Relaxed structures: W2Mo2SSe7

In W2Mo2SSe7, every Mo atom was replaced by V, Nb or Sn. Each began in the structure of W2Mo2SSe7, and the atoms and the lattice relaxed within its symmetry.

W2V2SSe7 (P3m1), spin-polarized, relaxed in r2SCAN+rVV10:
{"group": "P3m1", "cell": {"a": 3.298, "c": 25.78}, "sites": [["S", "1a", 0, 0, 0.5657], ["Se", "1a", 0, 0, 0.0604], ["Se", "1a", 0, 0, 0.1896], ["Se", "1a", 0, 0, 0.6835], ["Se", "1c", "2/3", "1/3", 0.3149], ["Se", "1c", "2/3", "1/3", 0.4441], ["Se", "1c", "2/3", "1/3", 0.8107], ["Se", "1c", "2/3", "1/3", 0.9341], ["V", "1a", 0, 0, 0.8724], ["V", "1c", "2/3", "1/3", 0.6204], ["W", "1a", 0, 0, 0.3795], ["W", "1c", "2/3", "1/3", 0.125]]}

W2V2SSe7 (P3m1), spin-polarized, relaxed in rVV10:
{"group": "P3m1", "cell": {"a": 3.344, "c": 25.784}, "sites": [["S", "1a", 0, 0, 0.5652], ["Se", "1a", 0, 0, 0.0588], ["Se", "1a", 0, 0, 0.1906], ["Se", "1a", 0, 0, 0.6842], ["Se", "1c", "2/3", "1/3", 0.3143], ["Se", "1c", "2/3", "1/3", 0.4461], ["Se", "1c", "2/3", "1/3", 0.8093], ["Se", "1c", "2/3", "1/3", 0.9346], ["V", "1a", 0, 0, 0.872], ["V", "1c", "2/3", "1/3", 0.6199], ["W", "1a", 0, 0, 0.3802], ["W", "1c", "2/3", "1/3", 0.1247]]}

W2Nb2SSe7 (P3m1), relaxed in r2SCAN+rVV10:
{"group": "P3m1", "cell": {"a": 3.365, "c": 25.861}, "sites": [["Nb", "1a", 0, 0, 0.8743], ["Nb", "1c", "2/3", "1/3", 0.6192], ["S", "1a", 0, 0, 0.5605], ["Se", "1a", 0, 0, 0.063], ["Se", "1a", 0, 0, 0.19], ["Se", "1a", 0, 0, 0.6857], ["Se", "1c", "2/3", "1/3", 0.314], ["Se", "1c", "2/3", "1/3", 0.4409], ["Se", "1c", "2/3", "1/3", 0.8087], ["Se", "1c", "2/3", "1/3", 0.94], ["W", "1a", 0, 0, 0.3774], ["W", "1c", "2/3", "1/3", 0.1265]]}

W2Nb2SSe7 (P3m1), relaxed in rVV10:
{"group": "P3m1", "cell": {"a": 3.411, "c": 25.956}, "sites": [["Nb", "1a", 0, 0, 0.8741], ["Nb", "1c", "2/3", "1/3", 0.6188], ["S", "1a", 0, 0, 0.5598], ["Se", "1a", 0, 0, 0.0621], ["Se", "1a", 0, 0, 0.1911], ["Se", "1a", 0, 0, 0.6863], ["Se", "1c", "2/3", "1/3", 0.3131], ["Se", "1c", "2/3", "1/3", 0.4421], ["Se", "1c", "2/3", "1/3", 0.8076], ["Se", "1c", "2/3", "1/3", 0.9408], ["W", "1a", 0, 0, 0.3776], ["W", "1c", "2/3", "1/3", 0.1266]]}

W2Sn2SSe7 (P3m1), relaxed in r2SCAN+rVV10:
{"group": "P3m1", "cell": {"a": 3.498, "c": 25.655}, "sites": [["S", "1a", 0, 0, 0.5577], ["Se", "1a", 0, 0, 0.065], ["Se", "1a", 0, 0, 0.1897], ["Se", "1a", 0, 0, 0.689], ["Se", "1c", "2/3", "1/3", 0.3144], ["Se", "1c", "2/3", "1/3", 0.4391], ["Se", "1c", "2/3", "1/3", 0.8048], ["Se", "1c", "2/3", "1/3", 0.9424], ["Sn", "1a", 0, 0, 0.8737], ["Sn", "1c", "2/3", "1/3", 0.6202], ["W", "1a", 0, 0, 0.3767], ["W", "1c", "2/3", "1/3", 0.1274]]}

W2Sn2SSe7 (P3m1), relaxed in rVV10:
{"group": "P3m1", "cell": {"a": 3.562, "c": 25.543}, "sites": [["S", "1a", 0, 0, 0.5573], ["Se", "1a", 0, 0, 0.0635], ["Se", "1a", 0, 0, 0.1909], ["Se", "1a", 0, 0, 0.6936], ["Se", "1c", "2/3", "1/3", 0.314], ["Se", "1c", "2/3", "1/3", 0.4413], ["Se", "1c", "2/3", "1/3", 0.7993], ["Se", "1c", "2/3", "1/3", 0.9428], ["Sn", "1a", 0, 0, 0.8716], ["Sn", "1c", "2/3", "1/3", 0.621], ["W", "1a", 0, 0, 0.3776], ["W", "1c", "2/3", "1/3", 0.1272]]}

W2V2SSe7 (P3m1), held on the lattice of W2Mo2SSe7, spin-polarized, relaxed in r2SCAN+rVV10:
{"group": "P3m1", "cell": {"a": 3.286, "c": 26.075}, "sites": [["S", "1a", 0, 0, 0.5661], ["Se", "1a", 0, 0, 0.0609], ["Se", "1a", 0, 0, 0.1891], ["Se", "1a", 0, 0, 0.6829], ["Se", "1c", "2/3", "1/3", 0.3154], ["Se", "1c", "2/3", "1/3", 0.4435], ["Se", "1c", "2/3", "1/3", 0.8112], ["Se", "1c", "2/3", "1/3", 0.9336], ["V", "1a", 0, 0, 0.8724], ["V", "1c", "2/3", "1/3", 0.6204], ["W", "1a", 0, 0, 0.3795], ["W", "1c", "2/3", "1/3", 0.125]]}

W2V2SSe7 (P3m1), held on the lattice of W2Mo2SSe7, spin-polarized, relaxed in rVV10:
{"group": "P3m1", "cell": {"a": 3.336, "c": 26.131}, "sites": [["S", "1a", 0, 0, 0.5655], ["Se", "1a", 0, 0, 0.0597], ["Se", "1a", 0, 0, 0.1901], ["Se", "1a", 0, 0, 0.6833], ["Se", "1c", "2/3", "1/3", 0.315], ["Se", "1c", "2/3", "1/3", 0.4454], ["Se", "1c", "2/3", "1/3", 0.8101], ["Se", "1c", "2/3", "1/3", 0.9341], ["V", "1a", 0, 0, 0.8721], ["V", "1c", "2/3", "1/3", 0.6196], ["W", "1a", 0, 0, 0.3802], ["W", "1c", "2/3", "1/3", 0.1249]]}
